Relaxed structures: In3Se2S

Sheets with different numbers of layers were taken from layered In3Se2S, stacked as in the bulk. Each sheet stands free in vacuum, and its atoms and in-plane lattice relaxed.

In3Se2S (Cm), relaxed in PBE+D3(BJ) (VASP):
{"group": "Cm", "cell": {"a": 20.107, "b": 3.987, "c": 9.421, "beta": 115.94}, "sites": [["In", "2a", 0.0022, 0, 0.0021], ["In", "2a", 0.0896, 0.5, 0.5191], ["In", "2a", 0.1645, 0.5, 0.3301], ["In", "2a", 0.2586, 0, 0.8535], ["In", "2a", 0.3337, 0, 0.6647], ["In", "2a", 0.4271, 0.5, 0.1919], ["S", "2a", 0.0867, 0.5, 0.0326], ["S", "2a", 0.4492, 0, 0.3764], ["Se", "2a", 0.1114, 0, 0.7202], ["Se", "2a", 0.2557, 0, 0.3527], ["Se", "2a", 0.2804, 0.5, 0.055], ["Se", "2a", 0.4255, 0.5, 0.6902]]}

A sheet of In3Se2S (Cm), 1 layer, relaxed in PBE+D3(BJ) (VASP):
12
Lattice="3.9793 0 0 -1.9896 10.313 0 0 0 18.4199" pbc="T T F"
Se 0 0.008 6.488
Se 0 6.832 6.498
S 1.99 3.421 6.658
In 1.99 1.159 7.813
In 0 4.526 7.812
In 1.99 8.01 7.81
In 1.99 1.159 10.607
In 0 4.526 10.608
In 1.99 8.01 10.61
S 1.99 3.421 11.762
Se 0 0.008 11.932
Se 0 6.832 11.922

A sheet of In3Se2S (Cm), 2 layers, relaxed in PBE+D3(BJ) (VASP):
24
Lattice="3.9842 0 0 -1.9921 10.3226 0 0 0 26.6548" pbc="T T F"
Se 0 0.007 6.479
Se 0 6.832 6.488
S 1.992 3.43 6.657
In 1.992 1.163 7.799
In 0 4.531 7.812
In 1.992 8.012 7.794
In 1.992 1.161 10.589
In 0 4.532 10.611
In 1.992 8.009 10.59
S 1.992 3.419 11.754
Se 0 0.001 11.898
Se 0 6.846 11.906
Se 0 4.563 14.744
Se 1.992 1.094 14.769
S 1.992 7.994 14.896
In 1.992 5.728 16.047
In 0 9.096 16.05
In 0 2.261 16.077
In 1.992 5.73 18.842
In 0 9.096 18.847
In 0 2.26 18.871
S 1.992 7.992 19.998
Se 1.992 1.075 20.173
Se 0 4.583 20.171
